Relaxed structures: GeSiO4

A uniaxial stress strained GeSiO4 along [001]. Positive strain is tensile. Indices refer to the conventional cell of the ordered crystal (P21/c). On the tetragonal axes of the simpler crystal in which Si and Ge aren't told apart, [001] is of the type <101>. The atoms and the rest of the lattice relaxed, so that the only stress is the imposed one.

GeSiO4 (P21/c), +0.75% uniaxial strain along [001], relaxed in r2SCAN (VASP):
{"group": "P2_1/c", "cell": {"a": 5.115, "b": 4.293, "c": 5.143, "beta": 114.34}, "sites": [["Ge", "2a", 0, 0, 0], ["O", "4e", 0.1642, 0.684, 0.8593], ["O", "4e", 0.3575, 0.2042, 0.1662], ["Si", "2d", 0.5, 0, 0.5]]}

GeSiO4 (P21/c), +1.5% uniaxial strain along [001], relaxed in r2SCAN (VASP):
{"group": "P2_1/c", "cell": {"a": 5.125, "b": 4.279, "c": 5.182, "beta": 114.67}, "sites": [["Ge", "2a", 0, 0, 0], ["O", "4e", 0.165, 0.6857, 0.8581], ["O", "4e", 0.3567, 0.2058, 0.1672], ["Si", "2d", 0.5, 0, 0.5]]}

GeSiO4 (P21/c), +2.25% uniaxial strain along [001], relaxed in r2SCAN (VASP):
{"group": "P2_1/c", "cell": {"a": 5.133, "b": 4.266, "c": 5.22, "beta": 114.98}, "sites": [["Ge", "2a", 0, 0, 0], ["O", "4e", 0.1657, 0.6872, 0.8569], ["O", "4e", 0.3559, 0.2071, 0.168], ["Si", "2d", 0.5, 0, 0.5]]}

GeSiO4 (P21/c), +2.25% uniaxial strain along [001], relaxed in PBEsol (VASP):
{"group": "P2_1/c", "cell": {"a": 5.15, "b": 4.275, "c": 5.233, "beta": 114.94}, "sites": [["Ge", "2a", 0, 0, 0], ["O", "4e", 0.1657, 0.6872, 0.8568], ["O", "4e", 0.3558, 0.2074, 0.1684], ["Si", "2d", 0.5, 0, 0.5]]}

GeSiO4 (P21/c), +2.25% uniaxial strain along [001], other dimensions held, relaxed in r2SCAN (VASP):
{"group": "P2_1/c", "cell": {"a": 5.124, "b": 4.308, "c": 5.22, "beta": 114.5}, "sites": [["Ge", "2a", 0, 0, 0], ["O", "4e", 0.1646, 0.6842, 0.8581], ["O", "4e", 0.3569, 0.2044, 0.167], ["Si", "2d", 0.5, 0, 0.5]]}

GeSiO4 (P21/c), +2.25% uniaxial strain along [001], other dimensions held, relaxed in PBEsol (VASP):
{"group": "P2_1/c", "cell": {"a": 5.138, "b": 4.318, "c": 5.233, "beta": 114.42}, "sites": [["Ge", "2a", 0, 0, 0], ["O", "4e", 0.1643, 0.6838, 0.8581], ["O", "4e", 0.357, 0.2043, 0.1674], ["Si", "2d", 0.5, 0, 0.5]]}
